Tetragonal HfNi4Ge2 from first principles

The starting structure is that of ZrFe4Si2 (P42/mnm), with Fe replaced by Ni, Si replaced by Ge, and Zr replaced by Hf.

Method
VASP relaxed the atoms and the lattice in PBE, with PBE PAW potentials (Ni_pv, Ge_d, Hf_pv), a 520 eV cutoff, Gaussian smearing of 0.1 eV and 4×4×7 k-points along the computed cell's own vectors. The spins are collinear and spin–orbit coupling is left out, so no moment has an orbital part. An atom's moment is the part within a sphere round it, so the atoms' moments needn't add up to the cell's.

Computing times, on virtual CPUs of a shared server
Method | k-points | Work | Runs | Total CPU time
PBE (VASP) | 4×4×7 | 1 cell of 14 atoms, relaxed | 5 | 8.5 h
A total includes any relaxation, mostly from another method's geometry, and further runs for band edges, spin states, other properties or references, whose cells and meshes can differ.

The PBE formation energy is against the pure elements, each relaxed by the same method, and has no fitted corrections. In a test on known compounds, such values lay typically 0.05 eV per atom from measured enthalpies, and over 0.18 in one case of ten. It doesn't show whether the crystal is stable against other compounds.

Structure
The crystal is tetragonal (P42/mnm). Its 14-atom cell in fractional coordinates:
a, b, c = 7.009, 7.009, 3.802 Å; α, β, γ = 90°, 90°, 90°
Ni 0.5947 0.1505 0.5
Ni 0.4053 0.8495 0.5
Ni 0.1505 0.5947 0.5
Ni 0.8495 0.4053 0.5
Ni 0.0947 0.3495 0
Ni 0.9053 0.6505 0
Ni 0.6505 0.9053 0
Ni 0.3495 0.0947 0
Ge 0.2145 0.7855 0
Ge 0.2855 0.2855 0.5
Ge 0.7145 0.7145 0.5
Ge 0.7855 0.2145 0
Hf 0.5 0.5 0
Hf 0 0 0.5

Spin moments in μB, in the same order of atoms:
PBE: 0.00 0.00 0.00 0.00 0.00 0.00 0.00 0.00 0.00 0.00 0.00 0.00 0.00 0.00

Results
Net spin moment of the 14-atom cell: PBE gives 0.00 μB
Formation energy: PBE gives −0.437 eV/atom
Volume: PBE gives 13.34 Å³ per atom

In PBE the state given has no atom with a moment of 0.1 μB or more, and no gap or one of under 0.1 eV. Its spins started with sizes of 1.5 μB on Ni. The crystal was first relaxed from a start with parallel spins, and two other patterns of signs were then tried at that geometry. Both ended with much the same moments as the first. An order that wasn't tried may lie lower. The relaxation kept the symmetry of the atoms and their starting spins. Any distortions of under 0.02 Å were then averaged out.